Relaxed structures: Zr3Ti3Ge2Si

One point defect at a time was put into Zr3Ti3Ge2Si: Ti vacancy; Ge vacancy. The perfect cell has 27 atoms. Its lattice was held, and the atoms relaxed.

Zr3Ti3Ge2Si (P31m), relaxed in r2SCAN+D3(BJ)-ATM:
{"group": "P31m", "cell": {"a": 7.023, "c": 3.741}, "sites": [["Ge", "2b", "1/3", "2/3", 0.5001], ["Si", "1a", 0, 0, 0.9999], ["Ti", "3c", 0, 0.2424, 0.4998], ["Zr", "3c", 0, 0.5961, 0.0001]]}

A neutral Ti vacancy in Zr3Ti3Ge2Si (P31m), 27-atom cell, relaxed in r2SCAN:
26
Lattice="-3.5225 -6.1011 3.7576 7.045 0 3.7576 -3.5225 6.1011 3.7576" pbc="T T T"
Ti 0.864 -1.463 1.829
Ti 0.864 1.463 1.829
Ti -1.684 0 1.937
Zr -1.405 -2.46 3.744
Zr 2.904 0 3.708
Zr -1.405 2.46 3.744
Si 0.077 0 3.758
Ge -0.01 -4.03 5.643
Ge -3.507 -2.033 5.633
Ge 3.509 -2.037 5.633
Ti -1.699 0 5.564
Ge -3.507 2.033 5.633
Ge 3.509 2.037 5.633
Ge -0.01 4.03 5.643
Ti 0.851 -1.451 5.692
Ti 0.851 1.451 5.692
Zr 2.081 -3.649 7.532
Zr -1.451 -2.469 7.511
Zr 2.826 0 7.531
Zr -1.451 2.469 7.511
Zr 2.081 3.649 7.532
Zr -4.153 0 7.556
Si -0.14 0 7.588
Ti 0.906 -1.516 9.39
Ti 0.906 1.516 9.39
Si -0.084 0 11.205

A neutral Ti vacancy in Zr3Ti3Ge2Si (P31m), 27-atom cell, relaxed in PBEsol:
26
Lattice="-3.5 -6.0623 3.7093 7.0001 0 3.7093 -3.5 6.0623 3.7093" pbc="T T T"
Ti 0.865 -1.457 1.795
Ti 0.865 1.457 1.795
Ti -1.683 0 1.911
Zr -1.394 -2.446 3.696
Si 0.081 0 3.713
Zr 2.888 0 3.662
Zr -1.394 2.446 3.696
Ti -1.7 0 5.494
Ge -0.007 -4.01 5.567
Ge -3.483 -2.024 5.56
Ge 3.488 -2.017 5.561
Ti 0.846 -1.451 5.633
Ti 0.846 1.451 5.633
Ge -3.483 2.024 5.56
Ge 3.488 2.017 5.561
Ge -0.007 4.01 5.567
Zr 2.067 -3.621 7.43
Zr -1.44 -2.467 7.417
Zr 2.809 0 7.439
Zr -1.44 2.467 7.417
Zr 2.067 3.621 7.43
Zr -4.124 0 7.452
Si -0.163 0 7.514
Ti 0.908 -1.523 9.267
Ti 0.908 1.523 9.267
Si -0.096 0 11.041

A neutral Ti vacancy in Zr3Ti3Ge2Si (P31m), 27-atom cell, relaxed in r2SCAN+D3(BJ)-ATM:
26
Lattice="-3.5117 -6.0824 3.7412 7.0234 0 3.7412 -3.5117 6.0824 3.7412" pbc="T T T"
Ti 0.862 -1.459 1.817
Ti 0.862 1.459 1.817
Ti -1.68 0 1.929
Zr -1.4 -2.453 3.727
Si 0.08 0 3.742
Zr 2.899 0 3.69
Zr -1.4 2.453 3.727
Ti -1.696 0 5.538
Ge -0.008 -4.019 5.618
Ge -3.496 -2.028 5.607
Ge 3.499 -2.029 5.609
Ge -3.496 2.028 5.607
Ge 3.499 2.029 5.609
Ge -0.008 4.019 5.618
Ti 0.848 -1.447 5.672
Ti 0.848 1.447 5.672
Zr 2.073 -3.638 7.497
Zr -1.447 -2.463 7.48
Zr -4.136 0 7.523
Zr 2.816 0 7.5
Zr -1.447 2.463 7.48
Zr 2.073 3.638 7.497
Si -0.149 0 7.562
Ti 0.905 -1.516 9.348
Ti 0.905 1.516 9.348
Si -0.089 0 11.15

A neutral Ge vacancy in Zr3Ti3Ge2Si (P31m), 27-atom cell, relaxed in r2SCAN:
{"group": "R3", "cell": {"a": 12.202, "c": 11.273}, "sites": [["Ge", "3a", 0, 0, 0.4989], ["Ge", "3a", 0, 0, 0.8348], ["Ge", "9b", 0.0012, 0.3345, 0.8334], ["Si", "9b", 0.0001, 0.6673, 0.3333], ["Ti", "9b", 0.1609, 0.7463, 0.5004], ["Ti", "9b", 0.1611, 0.7479, 0.1666], ["Ti", "9b", 0.1617, 0.7454, 0.8329], ["Zr", "9b", 0.0644, 0.1999, 0.3361], ["Zr", "9b", 0.065, 0.2001, 0.6667], ["Zr", "9b", 0.0653, 0.2007, 0.9971]]}

A neutral Ge vacancy in Zr3Ti3Ge2Si (P31m), 27-atom cell, relaxed in PBEsol:
{"group": "R3", "cell": {"a": 12.125, "c": 11.128}, "sites": [["Ge", "3a", 0, 0, 0.1665], ["Ge", "3a", 0, 0, 0.5009], ["Ge", "9b", 0.0012, 0.3344, 0.5], ["Si", "9b", 0.001, 0.6672, 0.6666], ["Ti", "9b", 0.1623, 0.747, 0.1668], ["Ti", "9b", 0.1627, 0.7486, 0.8336], ["Ti", "9b", 0.1642, 0.7457, 0.4995], ["Zr", "9b", 0.0638, 0.199, 0.0026], ["Zr", "9b", 0.0646, 0.2001, 0.6638], ["Zr", "9b", 0.0651, 0.2004, 0.3335]]}

A neutral Ge vacancy in Zr3Ti3Ge2Si (P31m), 27-atom cell, relaxed in r2SCAN+D3(BJ)-ATM:
{"group": "R3", "cell": {"a": 12.165, "c": 11.224}, "sites": [["Ge", "3a", 0, 0, 0.1658], ["Ge", "3a", 0, 0, 0.5013], ["Ge", "9b", 0.0012, 0.3345, 0.5], ["Si", "9b", 0.0006, 0.6667, 0.6666], ["Ti", "9b", 0.1611, 0.7464, 0.167], ["Ti", "9b", 0.1614, 0.7481, 0.8334], ["Ti", "9b", 0.1622, 0.7453, 0.4995], ["Zr", "9b", 0.0641, 0.1995, 0.0026], ["Zr", "9b", 0.065, 0.2001, 0.3334], ["Zr", "9b", 0.065, 0.2003, 0.6639]]}
